Relaxed structures: BaPbZr2O6

In BaPbZr2O6, a fraction x of the Pb atoms was replaced by Sn. Every composition used one cell of 20 atoms with 2 of these sites, and the atoms and the lattice relaxed.

Ba2SnPbZr4O12 (Amm2), relaxed in PBEsol (VASP):
{"group": "Amm2", "cell": {"a": 8.267, "b": 8.302, "c": 8.412}, "sites": [["Ba", "2b", 0.5, 0, 0.0425], ["Ba", "2b", 0.5, 0, 0.5398], ["O", "4c", 0.2101, 0, 0.2645], ["O", "4c", 0.2797, 0, 0.786], ["O", "4d", 0, 0.2331, 0.7517], ["O", "4e", 0.5, 0.2152, 0.2804], ["O", "8f", 0.261, 0.2359, 0.5326], ["Pb", "2a", 0, 0, 0.5682], ["Sn", "2a", 0, 0, 0.1021], ["Zr", "8f", 0.2499, 0.2465, 0.7929]]}
